Computed properties of MgCdHf2Re4Fe4 (P1)

This crystal was modelled from MgHfRe2Fe2 (Pm; itself made from ScRe2 by substitution) by replacing 50% of the Mg by Cd in an ordered pattern.

Structure relaxed by PBEsol in a DFT program. Also run on that structure: r2SCAN. Relaxed separately: the machine-learned potential MACE-MPA-0.

Computing times, on virtual CPUs of a shared Intel Xeon (Granite Rapids) server
Method | k-points | One run
PBEsol | 7×4×7 | 2.9 min on 16 CPUs
r2SCAN | 7×4×7 | 3.7 min on 8 CPUs
MACE-MPA-0 | n/a | under 1 s on 1 CPU
One run is the wall time to compute the 12-atom cell from scratch, at fixed geometry with those k-points, plus any analysis of its bands, orbitals and charges, which differs between methods.

The density of states is a broadened average over interpolated bands, and can be 20% or more from the value at the Fermi level itself. Bulk MgCdHf2Re4Fe4 was computed with parallel spins. At its relaxed geometry under PBEsol, the lower of two antiparallel starts ends within 15 meV per magnetic atom, so the true order is left open.

Property | Method and value
Formation energy (eV/atom) | PBEsol gives −0.045, MACE-MPA-0 gives −0.022
Spin moment per atom (μB) | PBEsol gives 0.37, r2SCAN gives 0.62
Volume per atom (Å³) | PBEsol gives 14.89, MACE-MPA-0 gives 15.57
Bulk modulus (GPa) | MACE-MPA-0 gives 169
Density of states within 0.4 eV of E_F (states/eV per atom) | PBEsol gives 0.91, r2SCAN gives 0.70

It has no band gap in PBEsol, and the states at the Fermi level are mainly Fe d and Re d.

At 0 K, MACE-MPA-0 finds no imaginary vibration in a supercell of 48 atoms.

The crystal is triclinic (P1). Its primitive cell in fractional coordinates:
a, b, c = 5.006, 8.229, 5.003 Å; α, β, γ = 90.09°, 119.92°, 89.96°
Cd 0.6706 0.1851 0.3398
Mg 0.6675 0.8156 0.3377
Fe 0.8298 0.5022 0.6595
Fe 0.1686 0.9976 0.8254
Fe 0.9976 0.7507 0.0001
Fe 0.9992 0.2492 0.9984
Hf 0.333 0.6895 0.672
Hf 0.3338 0.3108 0.6722
Re 0.168 0.9987 0.3305
Re 0.8345 0.5007 0.1668
Re 0.657 0.9987 0.8257
Re 0.3404 0.5013 0.1719